Crystal record: YAlTaNbO8 (P2)

YAlTaNbO8 was modelled from Y2TaNbO8 (P2; itself made from ScTaO4 by substitution) by replacing 50% of the Y by Al in an ordered pattern.

The geometry is from PBE (VASP, 520 eV cutoff) under symmetry constraints. Single-point runs followed with the hybrid PBE0@PBE (GPAW) and r2SCAN (VASP). Values from the machine-learned potential MACE-MPA-0 follow a separate relaxation.

Computing times, on virtual CPUs of a shared server
Method | k-points | One run
PBE (VASP) | 5×5×5 | not given
r2SCAN (VASP) | 5×5×5 | not given
PBE0@PBE (GPAW) | 3×3×3 | 2.7 min on 4 CPUs
MACE-MPA-0 | n/a | under 1 s on 1 CPU
One run is the wall time to compute the 12-atom cell from scratch, at fixed geometry with those k-points, plus any analysis of its bands, orbitals and charges, which differs between methods.

The PBE0@PBE k-mesh misses a band edge, which was reached by a step of 0.08 eV along the PBE bands.

Monoclinic, P2 (No. 3), with a = 4.825 Å, b = 5.730 Å, c = 5.106 Å, β = 91.1°
O 2e (0.244, 0.879, 0.182), 2e (0.263, 0.396, 0.132), 2e (0.272, 0.631, 0.685), 2e (0.191, 0.099, 0.684)
Al 1c (1/2, 0.678, 0)
Y 1d (1/2, 0.317, 1/2)
Nb 1a (0, 0.179, 0)
Ta 1b (0, 0.814, 1/2)

Y has 6 O at 2.18 to 2.32 Å; Ta has 6 O at 1.92 to 2.08 Å; Nb has 6 O at 1.89 to 2.27 Å.

Property | Method and value
Band gap (eV) | PBE gives 3.37, PBE0@PBE gives 6.01, r2SCAN gives 3.83
Formation energy (eV/atom) | PBE gives −2.998, MACE-MPA-0 gives −3.113
Volume per atom (Å³) | PBE gives 11.76, MACE-MPA-0 gives 11.92
Harmonic-mean electron mass (m_e) | PBE gives 3.863
Harmonic-mean hole mass (m_e) | PBE gives 1.89

In PBE the gap is indirect; the valence edge is mainly O p.

At 0 K, MACE-MPA-0 finds it unstable against strain.